Relaxed structures: In2CuSn

Hydrostatic pressure was applied to In2CuSn. The atoms and the lattice relaxed at each pressure.

In2CuSn (C2/m), at 0.5 GPa, relaxed in PBEsol (GPAW):
{"group": "C2/m", "cell": {"a": 5.703, "b": 3.32, "c": 9.483, "beta": 105.79}, "sites": [["Cu", "2d", 0, 0.5, 0.5], ["In", "4i", 0.0758, 0, 0.2923], ["Sn", "2b", 0, 0.5, 0]]}

In2CuSn (C2/m), at 1 GPa, relaxed in PBEsol (GPAW):
{"group": "C2/m", "cell": {"a": 5.68, "b": 3.312, "c": 9.467, "beta": 105.73}, "sites": [["Cu", "2d", 0, 0.5, 0.5], ["In", "4i", 0.0756, 0, 0.292], ["Sn", "2b", 0, 0.5, 0]]}

In2CuSn (C2/m), at 1.5 GPa, relaxed in PBEsol (GPAW):
{"group": "C2/m", "cell": {"a": 5.659, "b": 3.304, "c": 9.451, "beta": 105.69}, "sites": [["Cu", "2d", 0, 0.5, 0.5], ["In", "4i", 0.0754, 0, 0.2916], ["Sn", "2b", 0, 0.5, 0]]}

In2CuSn (C2/m), at 2 GPa, relaxed in PBEsol (GPAW):
{"group": "C2/m", "cell": {"a": 5.639, "b": 3.296, "c": 9.436, "beta": 105.65}, "sites": [["Cu", "2d", 0, 0.5, 0.5], ["In", "4i", 0.0751, 0, 0.2913], ["Sn", "2b", 0, 0.5, 0]]}
